Relaxed structures: Mo3ReS8

Hydrostatic pressure was applied to Mo3ReS8. The atoms and the lattice relaxed at each pressure.

Mo3ReS8 (P-6m2), at 3 GPa, relaxed in PBE+D3(BJ):
{"group": "P-6m2", "cell": {"a": 3.117, "c": 23.333}, "sites": [["Mo", "1a", 0, 0, 0], ["Mo", "2h", "1/3", "2/3", 0.2511], ["Re", "1b", 0, 0, 0.5], ["S", "2g", 0, 0, 0.1838], ["S", "2g", 0, 0, 0.3186], ["S", "2h", "1/3", "2/3", 0.0673], ["S", "2h", "1/3", "2/3", 0.4326]]}

Mo3ReS8 (P-6m2), at 6 GPa, relaxed in PBE+D3(BJ):
{"group": "P-6m2", "cell": {"a": 3.091, "c": 22.915}, "sites": [["Mo", "1a", 0, 0, 0], ["Mo", "2h", "1/3", "2/3", 0.2509], ["Re", "1b", 0, 0, 0.5], ["S", "2g", 0, 0, 0.1822], ["S", "2g", 0, 0, 0.3197], ["S", "2h", "1/3", "2/3", 0.0687], ["S", "2h", "1/3", "2/3", 0.431]]}
